Relaxed structures: SrPbHfTiO6

A uniaxial stress strained SrPbHfTiO6 along [100]. Positive strain is tensile. Indices refer to the conventional cell of the ordered crystal (Pmm2). On the tetragonal axes of the simpler crystal in which Sr and Pb aren't told apart, [100] is of the type <100>. The atoms and the rest of the lattice relaxed, so that the only stress is the imposed one.

SrPbHfTiO6 (Pmm2), -1.2% uniaxial strain along [100], relaxed in PBEsol (Quantum ESPRESSO):
{"group": "Pmm2", "cell": {"a": 5.551, "b": 5.658, "c": 4.165}, "sites": [["Hf", "1d", 0.5, 0.5, 0.5701], ["O", "1a", 0, 0, 0.1167], ["O", "1d", 0.5, 0.5, 0.0888], ["O", "4i", 0.2452, 0.2393, 0.6202], ["Pb", "1b", 0, 0.5, 0.9996], ["Sr", "1c", 0.5, 0, 0.0384], ["Ti", "1a", 0, 0, 0.5446]]}

SrPbHfTiO6 (Pmm2), -2.4% uniaxial strain along [100], relaxed in PBEsol (Quantum ESPRESSO):
{"group": "Pmm2", "cell": {"a": 5.484, "b": 5.673, "c": 4.19}, "sites": [["Hf", "1d", 0.5, 0.5, 0.567], ["O", "1a", 0, 0, 0.1181], ["O", "1d", 0.5, 0.5, 0.0886], ["O", "4i", 0.2453, 0.2392, 0.6216], ["Pb", "1b", 0, 0.5, 0.0003], ["Sr", "1c", 0.5, 0, 0.0353], ["Ti", "1a", 0, 0, 0.5432]]}

SrPbHfTiO6 (Pmm2), -3.6% uniaxial strain along [100], relaxed in PBEsol (Quantum ESPRESSO):
{"group": "Pmm2", "cell": {"a": 5.416, "b": 5.685, "c": 4.219}, "sites": [["Hf", "1d", 0.5, 0.5, 0.5635], ["O", "1a", 0, 0, 0.1197], ["O", "1d", 0.5, 0.5, 0.0887], ["O", "4i", 0.2453, 0.2391, 0.6233], ["Pb", "1b", 0, 0.5, 0.0005], ["Sr", "1c", 0.5, 0, 0.0319], ["Ti", "1a", 0, 0, 0.5416]]}

SrPbHfTiO6 (Pmm2), -3.6% uniaxial strain along [100], other dimensions held, relaxed in PBEsol (Quantum ESPRESSO):
{"group": "Pmm2", "cell": {"a": 5.416, "b": 5.642, "c": 4.146}, "sites": [["Hf", "1d", 0.5, 0.5, 0.5672], ["O", "1a", 0, 0, 0.112], ["O", "1d", 0.5, 0.5, 0.0861], ["O", "4i", 0.2454, 0.2387, 0.62], ["Pb", "1b", 0, 0.5, 0.0092], ["Sr", "1c", 0.5, 0, 0.0412], ["Ti", "1a", 0, 0, 0.5433]]}
